Relaxed structures: CdZnO2

One point defect at a time was put into CdZnO2: Cd vacancy (site 1 of 3); Cd vacancy (site 2 of 3); Cd vacancy (site 3 of 3). The perfect cell has 36 atoms. Its lattice was held, and the atoms relaxed.

A neutral Cd vacancy (site 1 of 3) in CdZnO2 (P3m1), 36-atom cell, spin-polarized, relaxed in PBEsol (Quantum ESPRESSO):
{"group": "P31m", "cell": {"a": 5.848, "c": 16.872}, "sites": [["Cd", "1a", 0, 0, 0.6757], ["Cd", "2b", "1/3", "2/3", 0.0044], ["Cd", "2b", "1/3", "2/3", 0.668], ["Cd", "3c", 0, 0.6713, 0.4857], ["O", "1a", 0, 0, 0.2058], ["O", "1a", 0, 0, 0.5453], ["O", "1a", 0, 0, 0.8605], ["O", "2b", "1/3", "2/3", 0.2043], ["O", "2b", "1/3", "2/3", 0.5397], ["O", "2b", "1/3", "2/3", 0.8729], ["O", "3c", 0, 0.6592, 0.7241], ["O", "3c", 0, 0.6665, 0.3555], ["O", "3c", 0, 0.6666, 0.0551], ["Zn", "1a", 0, 0, 0.3214], ["Zn", "2b", "1/3", "2/3", 0.3202], ["Zn", "3c", 0, 0.6708, 0.8411], ["Zn", "3c", 0, 0.6712, 0.1679]]}

A neutral Cd vacancy (site 2 of 3) in CdZnO2 (P3m1), 36-atom cell, spin-polarized, relaxed in PBEsol (Quantum ESPRESSO):
{"group": "P31m", "cell": {"a": 5.848, "c": 16.872}, "sites": [["Cd", "2b", "1/3", "2/3", 0.4848], ["Cd", "3c", 0, 0.3302, 0.0034], ["Cd", "3c", 0, 0.3316, 0.6661], ["O", "1a", 0, 0, 0.0602], ["O", "1a", 0, 0, 0.3405], ["O", "1a", 0, 0, 0.7238], ["O", "2b", "1/3", "2/3", 0.0566], ["O", "2b", "1/3", "2/3", 0.3543], ["O", "2b", "1/3", "2/3", 0.7235], ["O", "3c", 0, 0.3332, 0.8732], ["O", "3c", 0, 0.3387, 0.2043], ["O", "3c", 0, 0.3457, 0.541], ["Zn", "1a", 0, 0, 0.1773], ["Zn", "1a", 0, 0, 0.8384], ["Zn", "2b", "1/3", "2/3", 0.1725], ["Zn", "2b", "1/3", "2/3", 0.838], ["Zn", "3c", 0, 0.3291, 0.3229]]}

A neutral Cd vacancy (site 3 of 3) in CdZnO2 (P3m1), 36-atom cell, spin-polarized, relaxed in PBEsol (Quantum ESPRESSO):
{"group": "P31m", "cell": {"a": 5.848, "c": 16.872}, "sites": [["Cd", "1a", 0, 0, 0.0033], ["Cd", "2b", "1/3", "2/3", 0.0024], ["Cd", "2b", "1/3", "2/3", 0.6691], ["Cd", "3c", 0, 0.6651, 0.4861], ["O", "1a", 0, 0, 0.2059], ["O", "1a", 0, 0, 0.5293], ["O", "1a", 0, 0, 0.8735], ["O", "2b", "1/3", "2/3", 0.2045], ["O", "2b", "1/3", "2/3", 0.541], ["O", "2b", "1/3", "2/3", 0.8728], ["O", "3c", 0, 0.657, 0.724], ["O", "3c", 0, 0.6644, 0.3536], ["O", "3c", 0, 0.6663, 0.0573], ["Zn", "1a", 0, 0, 0.3235], ["Zn", "2b", "1/3", "2/3", 0.3214], ["Zn", "3c", 0, 0.6673, 0.1729], ["Zn", "3c", 0, 0.6698, 0.8365]]}
